Relaxed structures: Hf3Mn2Pd

Films of Hf3Mn2Pd with (110) faces were cut to different thicknesses. Each has the bulk's composition, and bare surfaces. The in-plane lattice was held at the bulk's, and all atoms relaxed.

The (110) surface of Hf3Mn2Pd (P4/mmm), 4.5 Å film, spin-polarized, relaxed in r2SCAN:
12
Lattice="9.5993 0 0 0 4.5198 0 0 0 15.239" pbc="T T F"
Hf 0 2.26 6.262
Hf 3.168 2.26 6.37
Hf 6.431 2.26 6.37
Pd 4.8 0 6.656
Mn 1.569 0 6.775
Mn 8.03 0 6.775
Mn 1.569 2.26 8.464
Mn 8.03 2.26 8.464
Pd 4.8 2.26 8.583
Hf 3.168 0 8.869
Hf 6.431 0 8.869
Hf 0 0 8.976

The (110) surface of Hf3Mn2Pd (P4/mmm), 4.5 Å film, spin-polarized, relaxed in PBEsol:
12
Lattice="9.5482 0 0 0 4.478 0 0 0 15.239" pbc="T T F"
Hf 0 2.239 6.44
Hf 3.11 2.239 6.408
Hf 6.439 2.239 6.408
Pd 4.774 0 6.673
Mn 1.6 0 6.843
Mn 7.948 0 6.843
Mn 1.6 2.239 8.396
Mn 7.948 2.239 8.396
Pd 4.774 2.239 8.566
Hf 0 0 8.799
Hf 3.11 0 8.831
Hf 6.439 0 8.831

The (110) surface of Hf3Mn2Pd (P4/mmm), 6.7 Å film, spin-polarized, relaxed in r2SCAN:
18
Lattice="9.5993 0 0 0 4.5198 0 0 0 17.4779" pbc="T T F"
Hf 0 2.26 6.33
Hf 3.13 2.26 6.352
Hf 6.469 2.26 6.352
Pd 4.8 0 6.525
Mn 1.587 0 6.61
Mn 8.013 0 6.61
Hf 0 0 8.739
Hf 3.191 0 8.739
Hf 6.408 0 8.739
Mn 1.618 2.26 8.739
Pd 4.8 2.26 8.739
Mn 7.982 2.26 8.739
Mn 1.587 0 10.868
Mn 8.013 0 10.868
Pd 4.8 0 10.953
Hf 0 2.26 11.148
Hf 3.13 2.26 11.126
Hf 6.469 2.26 11.126

The (110) surface of Hf3Mn2Pd (P4/mmm), 6.7 Å film, spin-polarized, relaxed in PBEsol:
18
Lattice="9.5482 0 0 0 4.478 0 0 0 17.4779" pbc="T T F"
Hf 0 2.239 6.476
Hf 3.036 2.239 6.46
Hf 6.512 2.239 6.46
Pd 4.774 0 6.574
Mn 1.529 0 6.67
Mn 8.019 0 6.67
Hf 0 0 8.739
Hf 3.101 0 8.739
Hf 6.448 0 8.739
Mn 1.649 2.239 8.739
Pd 4.774 2.239 8.739
Mn 7.9 2.239 8.739
Mn 1.529 0 10.807
Mn 8.019 0 10.807
Pd 4.774 0 10.904
Hf 0 2.239 11.002
Hf 3.036 2.239 11.018
Hf 6.512 2.239 11.018
